Relaxed structures: Sb4SSeTe4

In Sb4SSeTe4, every Sb atom was replaced by Sc, Ga or Bi. Each began in the structure of Sb4SSeTe4, and the atoms and the lattice relaxed within its symmetry.

Sb4SSeTe4 (R3m), relaxed in rev-vdW-DF2 (VASP):
{"group": "R3m", "cell": {"a": 4.206, "c": 58.978}, "sites": [["S", "3a", 0, 0, 0.0027], ["Sb", "3a", 0, 0, 0.1995], ["Sb", "3a", 0, 0, 0.3079], ["Sb", "3a", 0, 0, 0.6972], ["Sb", "3a", 0, 0, 0.797], ["Se", "3a", 0, 0, 0.3893], ["Te", "3a", 0, 0, 0.1005], ["Te", "3a", 0, 0, 0.4985], ["Te", "3a", 0, 0, 0.6113], ["Te", "3a", 0, 0, 0.8962]]}

Sc4SSeTe4 (R3m), relaxed in rev-vdW-DF2 (VASP):
{"group": "R3m", "cell": {"a": 3.959, "c": 58.735}, "sites": [["S", "3a", 0, 0, 0.0018], ["Sc", "3a", 0, 0, 0.1986], ["Sc", "3a", 0, 0, 0.3088], ["Sc", "3a", 0, 0, 0.6958], ["Sc", "3a", 0, 0, 0.7994], ["Se", "3a", 0, 0, 0.3849], ["Te", "3a", 0, 0, 0.1048], ["Te", "3a", 0, 0, 0.499], ["Te", "3a", 0, 0, 0.6137], ["Te", "3a", 0, 0, 0.8931]]}

Ga4SSeTe4 (R3m), unstable to distortion according to a learned potential, relaxed in rev-vdW-DF2 (VASP):
{"group": "R3m", "cell": {"a": 3.856, "c": 58.222}, "sites": [["Ga", "3a", 0, 0, 0.2015], ["Ga", "3a", 0, 0, 0.3024], ["Ga", "3a", 0, 0, 0.6907], ["Ga", "3a", 0, 0, 0.8019], ["S", "3a", 0, 0, 0.9983], ["Se", "3a", 0, 0, 0.6149], ["Te", "3a", 0, 0, 0.1086], ["Te", "3a", 0, 0, 0.3855], ["Te", "3a", 0, 0, 0.5016], ["Te", "3a", 0, 0, 0.8947]]}

Bi4SSeTe4 (R3m), relaxed in rev-vdW-DF2 (VASP):
{"group": "R3m", "cell": {"a": 4.309, "c": 59.847}, "sites": [["Bi", "3a", 0, 0, 0.2], ["Bi", "3a", 0, 0, 0.307], ["Bi", "3a", 0, 0, 0.6977], ["Bi", "3a", 0, 0, 0.7967], ["S", "3a", 0, 0, 0.0026], ["Se", "3a", 0, 0, 0.3898], ["Te", "3a", 0, 0, 0.1003], ["Te", "3a", 0, 0, 0.4987], ["Te", "3a", 0, 0, 0.6105], ["Te", "3a", 0, 0, 0.8967]]}

Ga4SSeTe4 (R3m), held on the lattice of Sb4SSeTe4, relaxed in r2SCAN+rVV10 (VASP):
{"group": "R3m", "cell": {"a": 4.181, "c": 60.083}, "sites": [["Ga", "3a", 0, 0, 0.1979], ["Ga", "3a", 0, 0, 0.3072], ["Ga", "3a", 0, 0, 0.6953], ["Ga", "3a", 0, 0, 0.8008], ["S", "3a", 0, 0, 0.0018], ["Se", "3a", 0, 0, 0.3797], ["Te", "3a", 0, 0, 0.1119], ["Te", "3a", 0, 0, 0.4995], ["Te", "3a", 0, 0, 0.6189], ["Te", "3a", 0, 0, 0.887]]}

Ga4SSeTe4 (R3m), held on the lattice of Sb4SSeTe4, relaxed in rev-vdW-DF2 (VASP):
{"group": "R3m", "cell": {"a": 4.205, "c": 59.016}, "sites": [["Ga", "3a", 0, 0, 0.1985], ["Ga", "3a", 0, 0, 0.3069], ["Ga", "3a", 0, 0, 0.696], ["Ga", "3a", 0, 0, 0.7997], ["S", "3a", 0, 0, 0.002], ["Se", "3a", 0, 0, 0.3814], ["Te", "3a", 0, 0, 0.1099], ["Te", "3a", 0, 0, 0.4993], ["Te", "3a", 0, 0, 0.6176], ["Te", "3a", 0, 0, 0.8886]]}
